Computed properties of Sc2In3AlN6 (Pm)

The starting structure is that of ScN (Fm-3m), with 1/2 of the Sc replaced by In and 1/6 of the Sc replaced by Al in one ordered arrangement.

We optimised the atoms and lattice with plane-wave r2SCAN in VASP, keeping the symmetry. We then ran the hybrid HSE06 (VASP) on the result. For comparison we relaxed it with PBEsol (VASP) and the machine-learned potential SevenNet-l3i5.

Computing times, on virtual CPUs of a shared Intel Xeon server
Method | k-points | One run
r2SCAN (VASP) | 5×9×4 | not given
PBEsol (VASP) | 5×9×4 | not given
SCAN (GPAW) | 5×9×4 | 15 min on 8 CPUs
HSE06 (VASP) | 3×5×2 | not given
SevenNet-l3i5 | n/a | under 1 s on 1 CPU
One run is the wall time to compute the 12-atom cell from scratch, at fixed geometry with those k-points, plus any analysis of its bands, orbitals and charges, which differs between methods.

The crystal is monoclinic (Pm). Its primitive cell in fractional coordinates:
a, b, c = 5.52, 3.208, 7.846 Å; α, β, γ = 90°, 90.28°, 90°
N 0.3411 0 0.8201
N 0.8319 0.5 0.8213
N 0.9892 0 0.5135
N 0.5153 0.5 0.5209
N 0.6667 0 0.1657
N 0.1602 0.5 0.1613
Al 0.6682 0 0.6681
Sc 0.9946 0 0.996
Sc 0.1688 0.5 0.6656
In 0.4993 0.5 0.9914
In 0.3336 0 0.3357
In 0.8312 0.5 0.3404

Sc has 6 N at 2.22 to 2.36 Å; Al has 6 N at 2.15 to 2.20 Å; In has 6 N at 2.25 to 2.38 Å.

At 0 K, SevenNet-l3i5 finds no imaginary vibration in a supercell of 24 atoms.

Property | Method and value
Band gap (eV) | r2SCAN gives 2.18, HSE06 gives 2.85, PBEsol gives 1.71
Formation energy (eV/atom) | r2SCAN gives −0.862, PBEsol gives −0.764, SevenNet-l3i5 gives −0.632
Volume per atom (Å³) | r2SCAN gives 11.58, PBEsol gives 11.45, SevenNet-l3i5 gives 11.89
Bulk modulus (GPa) | SevenNet-l3i5 gives 178
Harmonic-mean electron mass (m_e) | r2SCAN gives 0.412, PBEsol gives 0.418

In r2SCAN the valence edge is mainly N p.